Relaxed structures: TiNb5Co6

In TiNb5Co6, a fraction x of the Co atoms was replaced by Ni. Every composition used one cell of 12 atoms with 6 of these sites, and the atoms and the lattice relaxed.

TiNb5Co6 (Immm), relaxed in PBEsol (VASP):
{"group": "Immm", "cell": {"a": 4.142, "b": 6.555, "c": 11.85}, "sites": [["Co", "4h", 0, 0.2979, 0.5], ["Co", "8l", 0, 0.2157, 0.1658], ["Nb", "2d", 0, 0.5, 0], ["Nb", "4i", 0, 0, 0.3585], ["Nb", "4j", 0, 0.5, 0.3112], ["Ti", "2a", 0, 0, 0]]}

TiNb5Co3Ni3 (Imm2), unstable to distortion according to a learned potential, relaxed in PBEsol (VASP):
{"group": "Imm2", "cell": {"a": 4.184, "b": 11.953, "c": 6.522}, "sites": [["Co", "2b", 0, 0.5, 0.6964], ["Co", "4d", 0, 0.1665, 0.7893], ["Nb", "2a", 0, 0, 0.5019], ["Nb", "4d", 0, 0.3093, 0.5014], ["Nb", "4d", 0, 0.3586, 0.9979], ["Ni", "2b", 0, 0.5, 0.2962], ["Ni", "4d", 0, 0.1633, 0.2164], ["Ti", "2a", 0, 0, 0.9954]]}

TiNb5CoNi5 (Imm2), unstable to distortion according to a learned potential, relaxed in PBEsol (VASP):
{"group": "Imm2", "cell": {"a": 4.208, "b": 12.003, "c": 6.515}, "sites": [["Co", "2b", 0, 0.5, 0.3026], ["Nb", "2a", 0, 0, 0.5005], ["Nb", "4d", 0, 0.3083, 0.4994], ["Nb", "4d", 0, 0.3598, 0.0019], ["Ni", "2b", 0, 0.5, 0.6997], ["Ni", "4d", 0, 0.1634, 0.788], ["Ni", "4d", 0, 0.1641, 0.2104], ["Ti", "2a", 0, 0, 0.9979]]}

TiNb5Ni6 (Immm), unstable to distortion according to a learned potential, relaxed in PBEsol (VASP):
{"group": "Immm", "cell": {"a": 4.228, "b": 6.514, "c": 12.002}, "sites": [["Nb", "2d", 0, 0.5, 0], ["Nb", "4i", 0, 0, 0.3601], ["Nb", "4j", 0, 0.5, 0.3057], ["Ni", "4h", 0, 0.3047, 0.5], ["Ni", "8l", 0, 0.2093, 0.1644], ["Ti", "2a", 0, 0, 0]]}
